Relaxed structures: SiGe

One point defect at a time was put into SiGe: Ge vacancy (site 1 of 4); Ge vacancy (site 3 of 4); Li interstitial. The perfect cell has 32 atoms. Its lattice was held, and the atoms relaxed.

A neutral Ge vacancy (site 1 of 4) in SiGe (P1), 32-atom cell, relaxed in PBEsol (GPAW):
31
Lattice="5.3254 -1.971 6.694 6.5118 5.9069 -0.0042 -7.6998 1.9687 6.6993" pbc="T T T"
Ge 4.566 3.954 1.078
Si 0.663 2.021 1.282
Ge 1.14 -0.005 2.511
Ge 1.481 3.941 2.565
Si 4.084 2.174 4.094
Si 4.066 5.668 4.065
Si -0.119 -0.03 4.574
Si 6.412 2.003 4.587
Si 0.034 3.931 4.559
Ge 0.563 1.954 5.833
Ge 7.12 3.955 5.838
Ge 0.57 5.886 5.869
Si 2.976 1.976 6.18
Si 2.985 5.868 6.19
Si 9.503 3.909 6.301
Si -3.532 4.007 6.289
Ge 3.595 0.033 7.5
Ge -2.974 1.964 7.473
Ge 3.577 3.908 7.504
Si -0.605 1.973 7.937
Si 5.987 3.878 7.964
Si -0.69 5.912 7.955
Ge -0.032 -0.008 9.192
Ge -0.057 3.953 9.211
Ge 2.394 -0.068 9.682
Ge -4.133 2.032 9.678
Ge 2.376 3.935 9.657
Si 3.006 1.963 10.924
Si 2.973 5.91 10.945
Si -1.212 -0.01 11.302
Ge -0.599 1.979 12.53

A neutral Ge vacancy (site 3 of 4) in SiGe (P1), 32-atom cell, relaxed in PBEsol (GPAW):
31
Lattice="5.3254 -1.971 6.694 6.5118 5.9069 -0.0042 -7.6998 1.9687 6.6993" pbc="T T T"
Ge 4.688 3.952 0.887
Si 0.555 2.003 1.329
Ge 1.129 0.004 2.62
Ge 3.426 3.977 3.007
Si 4.101 1.997 4.282
Si 4.126 5.915 4.29
Si -0.067 3.939 4.596
Si -0.053 -0.04 4.747
Si 6.432 2.06 4.74
Ge 0.585 2.011 5.926
Ge 0.585 5.877 5.91
Si 6.987 3.962 6.062
Si -3.599 3.943 6.322
Si 9.354 3.933 6.32
Si 2.997 2.006 6.364
Si 3.008 5.841 6.362
Ge 3.514 -0.023 7.577
Ge -2.976 1.967 7.567
Ge 3.837 3.916 7.668
Si -0.61 1.928 8.043
Si -0.629 5.913 8.005
Ge -0.184 -0.276 9.049
Ge 6.299 2.21 9.073
Ge -0.058 3.948 9.303
Ge 2.252 -0.028 9.704
Ge -4.144 1.961 9.742
Ge 2.391 3.932 9.709
Si 2.905 1.953 10.983
Si 2.934 5.887 11.01
Si -1.223 -0.032 11.297
Ge -0.656 1.962 12.587

A neutral Li interstitial in SiGe (P1), 32-atom cell, relaxed in PBEsol (GPAW):
33
Lattice="5.3254 -1.971 6.694 6.5118 5.9069 -0.0042 -7.6998 1.9687 6.6993" pbc="T T T"
Ge 4.683 3.942 0.779
Si 0.597 1.971 1.245
Ge 1.138 0.005 2.518
Ge 1.129 3.937 2.517
Ge 3.546 3.939 2.952
Si 4.19 5.91 4.16
Si 4.182 2.023 4.252
Si -0.029 -0.005 4.616
Si 6.489 1.974 4.619
Si -0.027 3.926 4.62
Ge 0.584 5.908 5.841
Ge 0.598 1.962 5.852
Ge 7.103 3.942 5.853
Si -3.559 3.927 6.243
Si 9.476 3.956 6.233
Si 3.014 5.911 6.171
Si 2.971 1.969 6.251
Ge 3.577 0.004 7.492
Ge -2.93 1.978 7.498
Ge 3.58 3.933 7.49
Si -0.582 1.956 7.941
Si 5.926 3.94 7.945
Si -0.683 5.905 7.927
Li 1.794 5.904 8.374
Ge -0.045 -0.004 9.218
Ge -0.057 3.926 9.213
Ge 2.377 -0.004 9.634
Ge -4.104 2.037 9.712
Ge 2.402 3.862 9.704
Si 2.991 1.909 10.948
Si 2.979 5.9 10.926
Si -1.225 0.002 11.306
Ge -0.605 1.965 12.546
